Relaxed structures: C11H7N

Biaxial strain was applied to C11H7N in the (001) plane. Positive strain is tensile. The atoms and the rest of the lattice relaxed, so that the only stress is the imposed one.

C11H7N (P21), relaxed in r2SCAN+D3(BJ):
{"group": "P2_1", "cell": {"a": 3.855, "b": 13.477, "c": 7.296, "beta": 100.2}, "sites": [["C", "2a", 0.0037, 0.9499, 0.243], ["C", "2a", 0.0302, 0.0616, 0.7816], ["C", "2a", 0.0327, 0.4951, 0.0804], ["C", "2a", 0.0849, 0.0164, 0.1057], ["C", "2a", 0.2087, 0.1486, 0.83], ["C", "2a", 0.2755, 0.1053, 0.1609], ["C", "2a", 0.3361, 0.1723, 0.0184], ["C", "2a", 0.3606, 0.7833, 0.7457], ["C", "2a", 0.4021, 0.1294, 0.3488], ["C", "2a", 0.4214, 0.7169, 0.606], ["C", "2a", 0.4773, 0.7612, 0.9297], ["H", "2a", 0.0662, 0.5436, 0.363], ["H", "2a", 0.178, 0.4273, 0.1186], ["H", "2a", 0.2179, 0.8511, 0.7045], ["H", "2a", 0.2525, 0.2013, 0.7242], ["H", "2a", 0.3251, 0.7362, 0.4621], ["H", "2a", 0.3576, 0.078, 0.4562], ["H", "2a", 0.4295, 0.8112, 0.039], ["N", "2a", 0.0699, 0.3964, 0.6457]]}

C11H7N (P21), relaxed in rVV10:
{"group": "P2_1", "cell": {"a": 3.864, "b": 13.495, "c": 7.293, "beta": 100.28}, "sites": [["C", "2a", 0.0043, 0.9485, 0.2428], ["C", "2a", 0.0292, 0.0613, 0.7785], ["C", "2a", 0.033, 0.4941, 0.083], ["C", "2a", 0.0846, 0.0155, 0.1047], ["C", "2a", 0.2074, 0.1489, 0.8274], ["C", "2a", 0.2749, 0.1051, 0.1604], ["C", "2a", 0.3354, 0.1727, 0.0172], ["C", "2a", 0.361, 0.7842, 0.7449], ["C", "2a", 0.4016, 0.1295, 0.3495], ["C", "2a", 0.4222, 0.7176, 0.6044], ["C", "2a", 0.4777, 0.762, 0.9304], ["H", "2a", 0.0675, 0.5432, 0.3672], ["H", "2a", 0.1779, 0.4259, 0.1219], ["H", "2a", 0.2176, 0.8524, 0.7031], ["H", "2a", 0.25, 0.2021, 0.721], ["H", "2a", 0.3263, 0.7372, 0.4594], ["H", "2a", 0.3575, 0.0778, 0.4578], ["H", "2a", 0.4297, 0.8123, 0.0403], ["N", "2a", 0.0686, 0.3946, 0.6449]]}

C11H7N (P21), +0.75% biaxial strain in the (001) plane, relaxed in r2SCAN+D4:
{"group": "P2_1", "cell": {"a": 3.909, "b": 13.629, "c": 7.286, "beta": 100.08}, "sites": [["C", "2a", 0.0117, 0.9514, 0.2433], ["C", "2a", 0.027, 0.0619, 0.7803], ["C", "2a", 0.0319, 0.4961, 0.0809], ["C", "2a", 0.0869, 0.0175, 0.105], ["C", "2a", 0.2022, 0.1482, 0.8277], ["C", "2a", 0.2739, 0.1057, 0.1592], ["C", "2a", 0.3305, 0.1718, 0.0158], ["C", "2a", 0.3681, 0.782, 0.7497], ["C", "2a", 0.4014, 0.1298, 0.3467], ["C", "2a", 0.4248, 0.7164, 0.6089], ["C", "2a", 0.4862, 0.7599, 0.9336], ["H", "2a", 0.0698, 0.544, 0.3642], ["H", "2a", 0.1744, 0.4289, 0.1182], ["H", "2a", 0.2277, 0.8492, 0.7096], ["H", "2a", 0.2431, 0.2002, 0.7211], ["H", "2a", 0.3279, 0.7356, 0.4652], ["H", "2a", 0.3599, 0.079, 0.455], ["H", "2a", 0.442, 0.8094, 0.0437], ["N", "2a", 0.0562, 0.3979, 0.6448]]}

C11H7N (P21), +1.5% biaxial strain in the (001) plane, relaxed in r2SCAN+D3(BJ):
{"group": "P2_1", "cell": {"a": 3.909, "b": 13.711, "c": 7.244, "beta": 100.36}, "sites": [["C", "2a", 0.0155, 0.9519, 0.2426], ["C", "2a", 0.0268, 0.0615, 0.7761], ["C", "2a", 0.0303, 0.4961, 0.0839], ["C", "2a", 0.0887, 0.0177, 0.1032], ["C", "2a", 0.2005, 0.1476, 0.8236], ["C", "2a", 0.274, 0.1058, 0.1574], ["C", "2a", 0.3288, 0.1716, 0.0129], ["C", "2a", 0.3716, 0.7819, 0.7514], ["C", "2a", 0.4014, 0.1304, 0.3461], ["C", "2a", 0.4266, 0.7168, 0.6094], ["C", "2a", 0.4897, 0.7596, 0.9364], ["H", "2a", 0.0697, 0.5432, 0.3693], ["H", "2a", 0.1715, 0.429, 0.1212], ["H", "2a", 0.2326, 0.849, 0.7112], ["H", "2a", 0.24, 0.1992, 0.7162], ["H", "2a", 0.3299, 0.7364, 0.4647], ["H", "2a", 0.3612, 0.08, 0.4553], ["H", "2a", 0.447, 0.8087, 0.0474], ["N", "2a", 0.0504, 0.3986, 0.6448]]}

C11H7N (P21), +1.5% biaxial strain in the (001) plane, relaxed in rVV10:
{"group": "P2_1", "cell": {"a": 3.92, "b": 13.697, "c": 7.236, "beta": 100.33}, "sites": [["C", "2a", 0.0151, 0.9506, 0.2427], ["C", "2a", 0.0248, 0.0611, 0.7727], ["C", "2a", 0.0316, 0.4952, 0.0864], ["C", "2a", 0.0881, 0.0167, 0.1022], ["C", "2a", 0.1989, 0.1479, 0.8204], ["C", "2a", 0.2742, 0.1055, 0.1566], ["C", "2a", 0.3283, 0.172, 0.011], ["C", "2a", 0.3703, 0.783, 0.7515], ["C", "2a", 0.4028, 0.1302, 0.3466], ["C", "2a", 0.4251, 0.7174, 0.6086], ["C", "2a", 0.4894, 0.7606, 0.9379], ["H", "2a", 0.0725, 0.5428, 0.3737], ["H", "2a", 0.1733, 0.4276, 0.1243], ["H", "2a", 0.2306, 0.8506, 0.7109], ["H", "2a", 0.2372, 0.2002, 0.7122], ["H", "2a", 0.3278, 0.737, 0.4629], ["H", "2a", 0.3634, 0.0794, 0.4567], ["H", "2a", 0.4473, 0.8102, 0.0497], ["N", "2a", 0.0513, 0.3972, 0.6431]]}

C11H7N (P21), +2.25% biaxial strain in the (001) plane, relaxed in r2SCAN+D3(BJ):
{"group": "P2_1", "cell": {"a": 3.939, "b": 13.812, "c": 7.215, "beta": 100.18}, "sites": [["C", "2a", 0.0189, 0.953, 0.2438], ["C", "2a", 0.0224, 0.0617, 0.7744], ["C", "2a", 0.0319, 0.4968, 0.0843], ["C", "2a", 0.0884, 0.0184, 0.1031], ["C", "2a", 0.1944, 0.1473, 0.8209], ["C", "2a", 0.272, 0.106, 0.1564], ["C", "2a", 0.3239, 0.1713, 0.0105], ["C", "2a", 0.3767, 0.781, 0.7546], ["C", "2a", 0.4005, 0.1305, 0.3453], ["C", "2a", 0.4289, 0.7165, 0.6113], ["C", "2a", 0.4962, 0.7588, 0.9399], ["H", "2a", 0.0748, 0.5435, 0.3711], ["H", "2a", 0.1717, 0.4301, 0.121], ["H", "2a", 0.232, 0.1985, 0.7126], ["H", "2a", 0.2387, 0.8478, 0.7152], ["H", "2a", 0.3314, 0.7359, 0.4664], ["H", "2a", 0.3623, 0.0806, 0.4556], ["H", "2a", 0.4559, 0.8075, 0.0518], ["N", "2a", 0.0439, 0.3998, 0.6428]]}

C11H7N (P21), +2.25% biaxial strain in the (001) plane, relaxed in rVV10:
{"group": "P2_1", "cell": {"a": 3.95, "b": 13.798, "c": 7.194, "beta": 99.86}, "sites": [["C", "2a", 0.0187, 0.0613, 0.7722], ["C", "2a", 0.0211, 0.9513, 0.2459], ["C", "2a", 0.0333, 0.4958, 0.0851], ["C", "2a", 0.0885, 0.0174, 0.1037], ["C", "2a", 0.1909, 0.1476, 0.8182], ["C", "2a", 0.2721, 0.1058, 0.1563], ["C", "2a", 0.3222, 0.1717, 0.0089], ["C", "2a", 0.3758, 0.7823, 0.7555], ["C", "2a", 0.4021, 0.1306, 0.3465], ["C", "2a", 0.427, 0.7173, 0.6106], ["C", "2a", 0.4971, 0.7598, 0.9419], ["H", "2a", 0.08, 0.543, 0.3743], ["H", "2a", 0.173, 0.4285, 0.1217], ["H", "2a", 0.2264, 0.1994, 0.7085], ["H", "2a", 0.2368, 0.8494, 0.7163], ["H", "2a", 0.3283, 0.737, 0.4648], ["H", "2a", 0.3654, 0.0804, 0.4583], ["H", "2a", 0.4575, 0.8089, 0.0552], ["N", "2a", 0.0398, 0.3974, 0.6391]]}

C11H7N (P21), +2.25% biaxial strain in the (001) plane, relaxed in r2SCAN+D4:
{"group": "P2_1", "cell": {"a": 3.968, "b": 13.832, "c": 7.24, "beta": 100.38}, "sites": [["C", "2a", 0.02, 0.9535, 0.2434], ["C", "2a", 0.0237, 0.0618, 0.7756], ["C", "2a", 0.0308, 0.4972, 0.0836], ["C", "2a", 0.0891, 0.0188, 0.1033], ["C", "2a", 0.1955, 0.1472, 0.8222], ["C", "2a", 0.2724, 0.1061, 0.1566], ["C", "2a", 0.3244, 0.1711, 0.0113], ["C", "2a", 0.3766, 0.7806, 0.7544], ["C", "2a", 0.4004, 0.1306, 0.345], ["C", "2a", 0.4292, 0.7163, 0.6117], ["C", "2a", 0.4959, 0.7583, 0.9392], ["H", "2a", 0.0731, 0.5437, 0.3696], ["H", "2a", 0.1703, 0.4307, 0.1202], ["H", "2a", 0.2334, 0.1982, 0.7142], ["H", "2a", 0.2386, 0.8471, 0.7151], ["H", "2a", 0.3319, 0.7356, 0.4671], ["H", "2a", 0.3619, 0.0809, 0.4549], ["H", "2a", 0.4555, 0.8069, 0.0508], ["N", "2a", 0.0424, 0.4004, 0.6437]]}

C11H7N (P21), +2.25% biaxial strain in the (001) plane, other dimensions held, relaxed in r2SCAN+D3(BJ):
{"group": "P2_1", "cell": {"a": 3.939, "b": 13.812, "c": 7.298, "beta": 100.41}, "sites": [["C", "2a", 0.02, 0.953, 0.2429], ["C", "2a", 0.0267, 0.0615, 0.779], ["C", "2a", 0.0285, 0.4967, 0.0815], ["C", "2a", 0.09, 0.0185, 0.1041], ["C", "2a", 0.1988, 0.147, 0.8256], ["C", "2a", 0.2734, 0.1061, 0.1573], ["C", "2a", 0.3261, 0.1712, 0.0134], ["C", "2a", 0.3756, 0.7812, 0.7535], ["C", "2a", 0.3999, 0.1308, 0.3446], ["C", "2a", 0.4293, 0.7167, 0.612], ["C", "2a", 0.4938, 0.7587, 0.937], ["H", "2a", 0.0694, 0.5431, 0.3653], ["H", "2a", 0.1678, 0.4299, 0.1181], ["H", "2a", 0.2375, 0.1981, 0.7184], ["H", "2a", 0.2376, 0.8479, 0.7142], ["H", "2a", 0.3329, 0.7363, 0.4685], ["H", "2a", 0.3603, 0.0811, 0.4536], ["H", "2a", 0.452, 0.8073, 0.0475], ["N", "2a", 0.0422, 0.3999, 0.6449]]}

C11H7N (P21), +2.25% biaxial strain in the (001) plane, other dimensions held, relaxed in rVV10:
{"group": "P2_1", "cell": {"a": 3.95, "b": 13.798, "c": 7.299, "beta": 100.49}, "sites": [["C", "2a", 0.0219, 0.9516, 0.244], ["C", "2a", 0.0239, 0.0608, 0.7765], ["C", "2a", 0.0302, 0.4955, 0.0829], ["C", "2a", 0.0897, 0.0175, 0.104], ["C", "2a", 0.1962, 0.1472, 0.823], ["C", "2a", 0.273, 0.106, 0.1572], ["C", "2a", 0.3257, 0.1716, 0.012], ["C", "2a", 0.3738, 0.7824, 0.7536], ["C", "2a", 0.4008, 0.1311, 0.3456], ["C", "2a", 0.4277, 0.7177, 0.611], ["C", "2a", 0.4933, 0.7597, 0.9382], ["H", "2a", 0.0734, 0.5422, 0.3686], ["H", "2a", 0.1695, 0.4282, 0.1199], ["H", "2a", 0.2336, 0.1987, 0.715], ["H", "2a", 0.2342, 0.8495, 0.7141], ["H", "2a", 0.3307, 0.7377, 0.4666], ["H", "2a", 0.3617, 0.0812, 0.4557], ["H", "2a", 0.4518, 0.8085, 0.0496], ["N", "2a", 0.0386, 0.3978, 0.6427]]}

C11H7N (P21), +2.25% biaxial strain in the (001) plane, other dimensions held, relaxed in r2SCAN+D4:
{"group": "P2_1", "cell": {"a": 3.968, "b": 13.832, "c": 7.324, "beta": 100.55}, "sites": [["C", "2a", 0.021, 0.9535, 0.2424], ["C", "2a", 0.0276, 0.4971, 0.0809], ["C", "2a", 0.028, 0.0617, 0.7802], ["C", "2a", 0.0906, 0.0188, 0.1043], ["C", "2a", 0.1996, 0.147, 0.8268], ["C", "2a", 0.2735, 0.1062, 0.1576], ["C", "2a", 0.3269, 0.1711, 0.014], ["C", "2a", 0.3757, 0.7807, 0.7535], ["C", "2a", 0.4001, 0.1308, 0.3442], ["C", "2a", 0.4294, 0.7165, 0.6125], ["C", "2a", 0.4937, 0.7583, 0.9364], ["H", "2a", 0.0677, 0.5434, 0.3636], ["H", "2a", 0.1667, 0.4305, 0.1173], ["H", "2a", 0.2378, 0.8472, 0.7143], ["H", "2a", 0.2386, 0.1979, 0.7201], ["H", "2a", 0.3333, 0.736, 0.4693], ["H", "2a", 0.3602, 0.0811, 0.4525], ["H", "2a", 0.4523, 0.8068, 0.0466], ["N", "2a", 0.0411, 0.4005, 0.6459]]}
